Crystal record: TaNb5N6 (R32)

The starting structure is that of NbN (P-6m2), with 1/6 of the Nb replaced by Ta in one ordered arrangement.

How was it computed?
Structure relaxed by r2SCAN in the program VASP. Relaxed separately: PBE (VASP) and the machine-learned potential MACE-MPA-0.

Computing times, on virtual CPUs of a shared server
Method | k-points | One run
r2SCAN (VASP) | 8×8×8 | not given
r2SCAN (GPAW) | 8×8×8 | 16 min on 8 CPUs
PBE (VASP) | 8×8×8 | not given
SCAN (VASP) | 8×8×8 | not given
MACE-MPA-0 | n/a | under 1 s on 1 CPU
One run is the wall time to compute the 12-atom cell from scratch, at fixed geometry with those k-points, plus any analysis of its bands, orbitals and charges, which differs between methods.

The density of states is a broadened average over interpolated bands, and can be 20% or more from the value at the Fermi level itself.

Where are the atoms?
The crystal is trigonal (R32). Its primitive cell in fractional coordinates:
a, b, c = 5.111, 5.111, 6.47 Å; α, β, γ = 90°, 113.27°, 120°
N 0.1661 0.9136 0.7494
N 0.4968 0.5833 0.7494
N 0.8339 0.7474 0.2506
N 0.8358 0.2526 0.7494
N 0.1642 0.4167 0.2506
N 0.5032 0.0864 0.2506
Nb 0 0 0
Nb 0.3341 0.667 0.0011
Nb 0.6668 0.8334 0.5002
Nb 0.6659 0.333 0.9989
Nb 0.3332 0.1666 0.4998
Ta 0 0.5 0.5

What does the calculation predict?
Method | Formation energy (eV/atom) | Bulk modulus (GPa) | Density of states within 0.4 eV of E_F (states/eV per atom)
r2SCAN | −1.378 | n/a | 0.09
PBE | −1.173 | n/a | 0.12
MACE-MPA-0 | −1.086 | 406 | n/a

What is known of its stability?
At 0 K, MACE-MPA-0 finds no imaginary vibration in a supercell of 48 atoms.